Relaxed structures: Hg2Cd2S3Te

In Hg2Cd2S3Te, every Cd atom was replaced by Be, Mg, Zn or Sn. Each began in the structure of Hg2Cd2S3Te, and the atoms and the lattice relaxed within its symmetry.

Hg2Cd2S3Te (P4mm), unstable to distortion according to a learned potential, relaxed in r2SCAN (VASP):
{"group": "P4mm", "cell": {"a": 3.836, "c": 13.09}, "sites": [["Cd", "1a", 0, 0, 0.9661], ["Cd", "1b", 0.5, 0.5, 0.7361], ["Hg", "1a", 0, 0, 0.5095], ["Hg", "1b", 0.5, 0.5, 0.1997], ["S", "1a", 0, 0, 0.7716], ["S", "1b", 0.5, 0.5, 0.0013], ["S", "1b", 0.5, 0.5, 0.5394], ["Te", "1a", 0, 0, 0.2764]]}

Hg2Cd2S3Te (P4mm), unstable to distortion according to a learned potential, relaxed in PBEsol (VASP):
{"group": "P4mm", "cell": {"a": 3.801, "c": 12.838}, "sites": [["Cd", "1a", 0, 0, 0.9667], ["Cd", "1b", 0.5, 0.5, 0.7379], ["Hg", "1a", 0, 0, 0.513], ["Hg", "1b", 0.5, 0.5, 0.1989], ["S", "1a", 0, 0, 0.7695], ["S", "1b", 0.5, 0.5, 0.5382], ["S", "1b", 0.5, 0.5, 0.9986], ["Te", "1a", 0, 0, 0.2772]]}

Hg2Cd2S3Te (P4mm), unstable to distortion according to a learned potential, relaxed in TPSS (VASP):
{"group": "P4mm", "cell": {"a": 3.855, "c": 13.119}, "sites": [["Cd", "1a", 0, 0, 0.9661], ["Cd", "1b", 0.5, 0.5, 0.7375], ["Hg", "1a", 0, 0, 0.5133], ["Hg", "1b", 0.5, 0.5, 0.1979], ["S", "1a", 0, 0, 0.7708], ["S", "1b", 0.5, 0.5, 0.5398], ["S", "1b", 0.5, 0.5, 0.9984], ["Te", "1a", 0, 0, 0.2763]]}

Hg2Be2S3Te (P4mm), unstable to distortion according to a learned potential, relaxed in PBEsol (VASP):
{"group": "P4mm", "cell": {"a": 3.193, "c": 15.357}, "sites": [["Be", "1a", 0, 0, 0.9133], ["Be", "1b", 0.5, 0.5, 0.7501], ["Hg", "1a", 0, 0, 0.5186], ["Hg", "1b", 0.5, 0.5, 0.1372], ["S", "1a", 0, 0, 0.7786], ["S", "1b", 0.5, 0.5, 0.6119], ["S", "1b", 0.5, 0.5, 0.9486], ["Te", "1a", 0, 0, 0.3417]]}

Hg2Mg2S3Te (P4mm), unstable to distortion according to a learned potential, relaxed in PBEsol (VASP):
{"group": "P4mm", "cell": {"a": 3.761, "c": 12.463}, "sites": [["Hg", "1a", 0, 0, 0.5235], ["Hg", "1b", 0.5, 0.5, 0.193], ["Mg", "1a", 0, 0, 0.9645], ["Mg", "1b", 0.5, 0.5, 0.7494], ["S", "1a", 0, 0, 0.7698], ["S", "1b", 0.5, 0.5, 0.5459], ["S", "1b", 0.5, 0.5, 0.9821], ["Te", "1a", 0, 0, 0.2719]]}

Hg2Zn2S3Te (P4mm), unstable to distortion according to a learned potential, relaxed in r2SCAN (VASP):
{"group": "P4mm", "cell": {"a": 3.701, "c": 12.907}, "sites": [["Hg", "1a", 0, 0, 0.5134], ["Hg", "1b", 0.5, 0.5, 0.1862], ["S", "1a", 0, 0, 0.7752], ["S", "1b", 0.5, 0.5, 0.5595], ["S", "1b", 0.5, 0.5, 0.9898], ["Te", "1a", 0, 0, 0.2836], ["Zn", "1a", 0, 0, 0.9525], ["Zn", "1b", 0.5, 0.5, 0.7399]]}

Hg2Zn2S3Te (P4mm), unstable to distortion according to a learned potential, relaxed in PBEsol (VASP):
{"group": "P4mm", "cell": {"a": 3.661, "c": 12.745}, "sites": [["Hg", "1a", 0, 0, 0.5159], ["Hg", "1b", 0.5, 0.5, 0.1841], ["S", "1a", 0, 0, 0.7732], ["S", "1b", 0.5, 0.5, 0.5598], ["S", "1b", 0.5, 0.5, 0.9867], ["Te", "1a", 0, 0, 0.2849], ["Zn", "1a", 0, 0, 0.9525], ["Zn", "1b", 0.5, 0.5, 0.7429]]}

Hg2Sn2S3Te (P4mm), unstable to distortion according to a learned potential, relaxed in PBEsol (VASP):
{"group": "P4mm", "cell": {"a": 4.009, "c": 11.992}, "sites": [["Hg", "1a", 0, 0, 0.5082], ["Hg", "1b", 0.5, 0.5, 0.2273], ["S", "1a", 0, 0, 0.7587], ["S", "1b", 0.5, 0.5, 0.5234], ["S", "1b", 0.5, 0.5, 0.9914], ["Sn", "1a", 0, 0, 0.987], ["Sn", "1b", 0.5, 0.5, 0.741], ["Te", "1a", 0, 0, 0.2629]]}

Hg2Sn2S3Te (P4mm), unstable to distortion according to a learned potential, relaxed in TPSS (VASP):
{"group": "P4mm", "cell": {"a": 4.056, "c": 12.337}, "sites": [["Hg", "1a", 0, 0, 0.5077], ["Hg", "1b", 0.5, 0.5, 0.2163], ["S", "1a", 0, 0, 0.7632], ["S", "1b", 0.5, 0.5, 0.5294], ["S", "1b", 0.5, 0.5, 0.9899], ["Sn", "1a", 0, 0, 0.9848], ["Sn", "1b", 0.5, 0.5, 0.7426], ["Te", "1a", 0, 0, 0.266]]}

Hg2Mg2S3Te (P4mm), held on the lattice of Hg2Cd2S3Te, relaxed in r2SCAN (VASP):
{"group": "P4mm", "cell": {"a": 3.836, "c": 13.084}, "sites": [["Hg", "1a", 0, 0, 0.5264], ["Hg", "1b", 0.5, 0.5, 0.1901], ["Mg", "1a", 0, 0, 0.9588], ["Mg", "1b", 0.5, 0.5, 0.7471], ["S", "1a", 0, 0, 0.7731], ["S", "1b", 0.5, 0.5, 0.5525], ["S", "1b", 0.5, 0.5, 0.9846], ["Te", "1a", 0, 0, 0.2674]]}

Hg2Mg2S3Te (P4mm), held on the lattice of Hg2Cd2S3Te, relaxed in PBEsol (VASP):
{"group": "P4mm", "cell": {"a": 3.801, "c": 12.828}, "sites": [["Hg", "1a", 0, 0, 0.5254], ["Hg", "1b", 0.5, 0.5, 0.191], ["Mg", "1a", 0, 0, 0.9615], ["Mg", "1b", 0.5, 0.5, 0.7483], ["S", "1a", 0, 0, 0.7716], ["S", "1b", 0.5, 0.5, 0.5491], ["S", "1b", 0.5, 0.5, 0.9838], ["Te", "1a", 0, 0, 0.2694]]}
